Relaxed structures: AlSb

Biaxial strain was applied to AlSb in the (0001) plane. Positive strain is tensile. The atoms and the rest of the lattice relaxed, so that the only stress is the imposed one.

AlSb (P63mc), +0.8% biaxial strain in the (0001) plane, relaxed in PBEsol (VASP):
{"group": "P6_3mc", "cell": {"a": 4.385, "c": 7.13}, "sites": [["Al", "2b", "1/3", "2/3", 0.9996], ["Sb", "2b", "1/3", "2/3", 0.3755]]}

AlSb (P63mc), +0.8% biaxial strain in the (0001) plane, relaxed in PBE (GPAW):
{"group": "P6_3mc", "cell": {"a": 4.42, "c": 7.191}, "sites": [["Al", "2b", "1/3", "2/3", 0.9996], ["Sb", "2b", "1/3", "2/3", 0.3755]]}

AlSb (P63mc), +0.8% biaxial strain in the (0001) plane, relaxed in r2SCAN (VASP):
{"group": "P6_3mc", "cell": {"a": 4.394, "c": 7.159}, "sites": [["Al", "2b", "1/3", "2/3", 0.9998], ["Sb", "2b", "1/3", "2/3", 0.3753]]}

AlSb (P63mc), +1.6% biaxial strain in the (0001) plane, relaxed in PBEsol (VASP):
{"group": "P6_3mc", "cell": {"a": 4.419, "c": 7.103}, "sites": [["Al", "2b", "1/3", "2/3", 0.9987], ["Sb", "2b", "1/3", "2/3", 0.3764]]}

AlSb (P63mc), +1.6% biaxial strain in the (0001) plane, relaxed in PBE (GPAW):
{"group": "P6_3mc", "cell": {"a": 4.455, "c": 7.167}, "sites": [["Al", "2b", "1/3", "2/3", 0.9988], ["Sb", "2b", "1/3", "2/3", 0.3763]]}

AlSb (P63mc), +1.6% biaxial strain in the (0001) plane, relaxed in r2SCAN (VASP):
{"group": "P6_3mc", "cell": {"a": 4.429, "c": 7.135}, "sites": [["Al", "2b", "1/3", "2/3", 0.9991], ["Sb", "2b", "1/3", "2/3", 0.376]]}

AlSb (P63mc), +2.4% biaxial strain in the (0001) plane, relaxed in PBEsol (VASP):
{"group": "P6_3mc", "cell": {"a": 4.454, "c": 7.078}, "sites": [["Al", "2b", "1/3", "2/3", 0.9978], ["Sb", "2b", "1/3", "2/3", 0.3773]]}

AlSb (P63mc), +2.4% biaxial strain in the (0001) plane, relaxed in r2SCAN (VASP):
{"group": "P6_3mc", "cell": {"a": 4.464, "c": 7.113}, "sites": [["Al", "2b", "1/3", "2/3", 0.9983], ["Sb", "2b", "1/3", "2/3", 0.3768]]}

AlSb (P63mc), +2.4% biaxial strain in the (0001) plane, other dimensions held, relaxed in PBEsol (VASP):
{"group": "P6_3mc", "cell": {"a": 4.454, "c": 7.158}, "sites": [["Al", "2b", "1/3", "2/3", 0.9987], ["Sb", "2b", "1/3", "2/3", 0.3764]]}

AlSb (P63mc), +2.4% biaxial strain in the (0001) plane, other dimensions held, relaxed in r2SCAN (VASP):
{"group": "P6_3mc", "cell": {"a": 4.464, "c": 7.183}, "sites": [["Al", "2b", "1/3", "2/3", 0.999], ["Sb", "2b", "1/3", "2/3", 0.3761]]}
